Relaxed structures: WMoN2

One point defect at a time was put into WMoN2: W-on-Mo antisite; W vacancy. The perfect cell has 36 atoms. Its lattice was held, and the atoms relaxed.

A neutral W-on-Mo antisite in WMoN2 (P-6m2), 36-atom cell, relaxed in r2SCAN (VASP):
{"group": "R3m", "cell": {"a": 8.592, "c": 17.246}, "sites": [["Mo", "3a", 0, 0, 0.167], ["Mo", "3a", 0, 0, 0.5], ["Mo", "18c", 0.0001, 0.3322, 0.1667], ["N", "9b", 0.22, 0.11, 0.7486], ["N", "9b", 0.2204, 0.1102, 0.9181], ["N", "9b", 0.2216, 0.1108, 0.2532], ["N", "9b", 0.222, 0.111, 0.0795], ["N", "9b", 0.222, 0.444, 0.2534], ["N", "9b", 0.2221, 0.4442, 0.0802], ["W", "3a", 0, 0, 0.0002], ["W", "3a", 0, 0, 0.3337], ["W", "3a", 0, 0, 0.6661], ["W", "3a", 0, 0, 0.8332], ["W", "18c", 0.0001, 0.3331, 0]]}

A neutral W-on-Mo antisite in WMoN2 (P-6m2), 36-atom cell, relaxed in PBEsol (Quantum ESPRESSO):
{"group": "R3m", "cell": {"a": 8.539, "c": 17.099}, "sites": [["Mo", "3a", 0, 0, 0.1669], ["Mo", "3a", 0, 0, 0.4999], ["Mo", "18c", 0.0003, 0.3326, 0.1667], ["N", "9b", 0.2204, 0.1102, 0.7491], ["N", "9b", 0.2206, 0.1103, 0.9178], ["N", "9b", 0.2218, 0.1109, 0.2524], ["N", "9b", 0.222, 0.444, 0.2525], ["N", "9b", 0.2221, 0.1111, 0.0806], ["N", "9b", 0.2221, 0.4443, 0.081], ["W", "3a", 0, 0, 0.0005], ["W", "3a", 0, 0, 0.3335], ["W", "3a", 0, 0, 0.6659], ["W", "3a", 0, 0, 0.8333], ["W", "18c", 0.0001, 0.3331, 0]]}

A neutral W vacancy in WMoN2 (P-6m2), 36-atom cell, relaxed in r2SCAN (VASP):
{"group": "R3m", "cell": {"a": 8.592, "c": 17.246}, "sites": [["Mo", "3a", 0, 0, 0.1602], ["Mo", "3a", 0, 0, 0.4991], ["Mo", "3a", 0, 0, 0.8415], ["Mo", "18c", 0.0033, 0.3348, 0.5], ["N", "9b", 0.2201, 0.11, 0.5844], ["N", "9b", 0.2201, 0.4402, 0.7533], ["N", "9b", 0.2206, 0.4411, 0.5822], ["N", "9b", 0.2208, 0.4416, 0.9212], ["N", "9b", 0.221, 0.1105, 0.747], ["N", "9b", 0.2215, 0.443, 0.0785], ["W", "3a", 0, 0, 0.3313], ["W", "3a", 0, 0, 0.6686], ["W", "18c", 0.0017, 0.3346, 0.6665]]}

A neutral W vacancy in WMoN2 (P-6m2), 36-atom cell, relaxed in PBEsol (Quantum ESPRESSO):
{"group": "R3m", "cell": {"a": 8.539, "c": 17.099}, "sites": [["Mo", "3a", 0, 0, 0.1607], ["Mo", "3a", 0, 0, 0.4993], ["Mo", "3a", 0, 0, 0.8409], ["Mo", "18c", 0.0023, 0.3343, 0.4999], ["N", "9b", 0.2201, 0.1101, 0.5837], ["N", "9b", 0.2205, 0.4411, 0.7528], ["N", "9b", 0.2207, 0.4413, 0.5822], ["N", "9b", 0.2207, 0.1104, 0.7486], ["N", "9b", 0.2208, 0.4415, 0.92], ["N", "9b", 0.2213, 0.4427, 0.0793], ["W", "3a", 0, 0, 0.3314], ["W", "3a", 0, 0, 0.6688], ["W", "18c", 0.0019, 0.3343, 0.6665]]}
